Relaxed structures: SnSb

Films of SnSb with (110) faces were cut to different thicknesses. Each has the bulk's composition, and bare surfaces. The in-plane lattice was held at the bulk's, and all atoms relaxed.

The (110) surface of SnSb (Fm-3m), 4.3 Å film, relaxed in PBEsol (VASP):
4
Lattice="4.3082 0 0 0 6.0927 0 0 0 15.1485" pbc="T T F"
Sb 2.154 3.046 6.115
Sn 2.154 0 7.097
Sn 0 3.046 8.052
Sb 0 0 9.033

The (110) surface of SnSb (Fm-3m), 8.6 Å film, relaxed in PBEsol (VASP):
8
Lattice="4.3082 0 0 0 6.0927 0 0 0 19.4454" pbc="T T F"
Sb 2.154 3.046 6.015
Sn 2.154 0 6.916
Sn 0 3.046 8.01
Sb 0 0 8.863
Sb 2.154 3.046 10.583
Sn 2.154 0 11.435
Sn 0 3.046 12.529
Sb 0 0 13.431

The (110) surface of SnSb (Fm-3m), 12.9 Å film, relaxed in PBEsol (VASP):
12
Lattice="4.3082 0 0 0 6.0927 0 0 0 23.7423" pbc="T T F"
Sb 2.154 3.046 6.48
Sn 2.154 0 6.614
Sn 0 3.046 8.474
Sb 0 0 8.575
Sb 2.154 3.046 10.828
Sn 2.154 0 10.861
Sb 0 0 12.914
Sn 0 3.046 12.881
Sb 2.154 3.046 15.168
Sn 2.154 0 15.268
Sn 0 3.046 17.128
Sb 0 0 17.262

The (110) surface of SnSb (Fm-3m), 17.2 Å film, relaxed in PBEsol (VASP):
16
Lattice="4.3082 0 0 0 6.0927 0 0 0 28.0392" pbc="T T F"
Sb 2.154 3.046 6.387
Sn 2.154 0 6.622
Sn 0 3.046 8.38
Sb 0 0 8.6
Sb 2.154 3.046 10.816
Sn 2.154 0 10.851
Sb 0 0 12.913
Sn 0 3.046 12.868
Sb 2.154 3.046 15.126
Sn 2.154 0 15.171
Sb 0 0 17.223
Sn 0 3.046 17.188
Sb 2.154 3.046 19.439
Sn 2.154 0 19.659
Sn 0 3.046 21.417
Sb 0 0 21.652
